Crystal record: WMo2CrC4 (Cm)

WMo2CrC4 was derived from WMo2CrC4 (Pmm2; itself made from WMoC2 by substitution) by rearranging the Mo and W atoms into a pattern of space group Cm.

Method
We optimised the atoms and lattice with plane-wave r2SCAN in VASP, keeping the symmetry. For comparison we relaxed it with the machine-learned potential SevenNet-l3i5.

Computing times, on virtual CPUs of a shared Intel Xeon server
Method | k-points | One run
r2SCAN (VASP) | 7×7×7 | not given
r2SCAN (GPAW) | 7×7×7 | 12 min on 8 CPUs
TM (VASP) | 7×7×7 | not given
SevenNet-l3i5 | n/a | 1.7 s on 1 CPU
One run is the wall time to compute the 16-atom cell from scratch, at fixed geometry with those k-points, plus any analysis of its bands, orbitals and charges, which differs between methods.

The properties listed below are for a state with no moment on Cr. The formation energy's elemental references include diamond-cubic C. The density of states is a broadened average over interpolated bands, and can be 20% or more from the value at the Fermi level itself.

Structure
The crystal is monoclinic (Cm). Its primitive cell in extended XYZ format, in Å:
16
Lattice="-2.8795 0 -4.9673 2.8799 0 -4.9675 2.8797 -5.5491 -0.0001" pbc="T T T"
C 0.004 -1.363 -4.942
C 2.876 -1.362 -4.939
C 1.444 -1.334 -2.517
C 1.436 -1.334 -7.478
C 0.004 -4.186 -4.942
C 2.876 -4.187 -4.939
C 1.444 -4.215 -2.517
C 1.436 -4.215 -7.478
Cr 2.88 -5.548 -8.276
Cr 0 -0.001 -3.308
Mo 4.32 -5.545 -5.796
Mo -1.44 -0.004 -5.796
Mo 1.443 -2.775 -0.826
Mo 0.003 -2.775 -3.312
W 1.437 -2.775 -5.79
W 2.877 -2.775 -3.309

Properties
Method | Formation energy (eV/atom) | Volume per atom (Å³) | Bulk modulus (GPa) | Density of states within 0.4 eV of E_F (states/eV per atom)
r2SCAN | −0.092 | 9.92 | n/a | 0.24
SevenNet-l3i5 | −0.069 | 10.06 | 352 | n/a

It has no band gap in r2SCAN, and the states at the Fermi level are mainly Cr d and Mo d.

Stability
At 0 K, SevenNet-l3i5 finds no imaginary vibration at the zone centre. In r2SCAN another ordering, of space group Pmm2, lies 3 meV/atom lower.